Relaxed structures: SbNO2F6

Hydrostatic pressure was applied to SbNO2F6. The atoms and the lattice relaxed at each pressure.

SbNO2F6 (Cmmm), relaxed in HSE06+D3 (VASP) (doubtful: two programs disagree under rev-vdW-DF2):
{"group": "Cmmm", "cell": {"a": 6.856, "b": 7.376, "c": 5.627}, "sites": [["F", "4i", 0, 0.2558, 0], ["F", "8o", 0.1934, 0, 0.2416], ["N", "2c", 0, 0.5, 0.5], ["O", "4j", 0, 0.348, 0.5], ["Sb", "2a", 0, 0, 0]]}

SbNO2F6 (Cmmm), at 2 GPa, relaxed in HSE06+D3 (VASP) (doubtful: two programs disagree under rev-vdW-DF2):
{"group": "Cmmm", "cell": {"a": 6.762, "b": 6.798, "c": 5.545}, "sites": [["F", "4g", 0.2216, 0.5, 0], ["F", "8n", 0, 0.1932, 0.2464], ["N", "2c", 0, 0.5, 0.5], ["O", "4h", 0.1657, 0.5, 0.5], ["Sb", "2a", 0, 0, 0]]}

SbNO2F6 (Cmmm), at 2 GPa, relaxed in rev-vdW-DF2 (VASP) (doubtful: two programs disagree under rev-vdW-DF2):
{"group": "Cmmm", "cell": {"a": 6.587, "b": 6.818, "c": 5.537}, "sites": [["F", "4g", 0.211, 0.5, 0], ["F", "8n", 0, 0.1942, 0.2507], ["N", "2c", 0, 0.5, 0.5], ["O", "4h", 0.1726, 0.5, 0.5], ["Sb", "2a", 0, 0, 0]]}

SbNO2F6 (Cmmm), at 2 GPa, relaxed in r2SCAN+D3(BJ) (VASP) (doubtful: two programs disagree under rev-vdW-DF2):
{"group": "Cmmm", "cell": {"a": 6.522, "b": 6.725, "c": 5.485}, "sites": [["F", "4g", 0.2115, 0.5, 0], ["F", "8n", 0, 0.1946, 0.2498], ["N", "2c", 0, 0.5, 0.5], ["O", "4h", 0.1732, 0.5, 0.5], ["Sb", "2a", 0, 0, 0]]}

SbNO2F6 (Cmmm), at 4 GPa, relaxed in HSE06+D3 (VASP) (doubtful: two programs disagree under rev-vdW-DF2):
{"group": "Cmmm", "cell": {"a": 6.518, "b": 6.727, "c": 5.488}, "sites": [["F", "4g", 0.2119, 0.5, 0], ["F", "8n", 0, 0.1942, 0.2493], ["N", "2c", 0, 0.5, 0.5], ["O", "4h", 0.1718, 0.5, 0.5], ["Sb", "2a", 0, 0, 0]]}

SbNO2F6 (Cmmm), at 4 GPa, relaxed in rev-vdW-DF2 (VASP) (doubtful: two programs disagree under rev-vdW-DF2):
{"group": "Cmmm", "cell": {"a": 6.411, "b": 6.732, "c": 5.483}, "sites": [["F", "4g", 0.2039, 0.5, 0], ["F", "8n", 0, 0.1957, 0.2534], ["N", "2c", 0, 0.5, 0.5], ["O", "4h", 0.1773, 0.5, 0.5], ["Sb", "2a", 0, 0, 0]]}

SbNO2F6 (Cmmm), at 4 GPa, relaxed in r2SCAN+D3(BJ) (VASP) (doubtful: two programs disagree under rev-vdW-DF2):
{"group": "Cmmm", "cell": {"a": 6.361, "b": 6.653, "c": 5.434}, "sites": [["F", "4g", 0.205, 0.5, 0], ["F", "8n", 0, 0.1959, 0.2523], ["N", "2c", 0, 0.5, 0.5], ["O", "4h", 0.1775, 0.5, 0.5], ["Sb", "2a", 0, 0, 0]]}

SbNO2F6 (Cmmm), at 8 GPa, relaxed in HSE06+D3 (VASP) (doubtful: two programs disagree under rev-vdW-DF2):
{"group": "Cmmm", "cell": {"a": 6.276, "b": 6.591, "c": 5.4}, "sites": [["F", "4g", 0.2022, 0.5, 0], ["F", "8n", 0, 0.1967, 0.2536], ["N", "2c", 0, 0.5, 0.5], ["O", "4h", 0.1783, 0.5, 0.5], ["Sb", "2a", 0, 0, 0]]}

SbNO2F6 (Cmmm), at 8 GPa, relaxed in rev-vdW-DF2 (VASP) (doubtful: two programs disagree under rev-vdW-DF2):
{"group": "Cmmm", "cell": {"a": 6.218, "b": 6.593, "c": 5.398}, "sites": [["F", "4g", 0.1964, 0.5, 0], ["F", "8n", 0, 0.1983, 0.2572], ["N", "2c", 0, 0.5, 0.5], ["O", "4h", 0.1827, 0.5, 0.5], ["Sb", "2a", 0, 0, 0]]}

SbNO2F6 (Cmmm), at 8 GPa, relaxed in r2SCAN+D3(BJ) (VASP) (doubtful: two programs disagree under rev-vdW-DF2):
{"group": "Cmmm", "cell": {"a": 6.177, "b": 6.534, "c": 5.355}, "sites": [["F", "4g", 0.1977, 0.5, 0], ["F", "8n", 0, 0.1982, 0.2559], ["N", "2c", 0, 0.5, 0.5], ["O", "4h", 0.1826, 0.5, 0.5], ["Sb", "2a", 0, 0, 0]]}
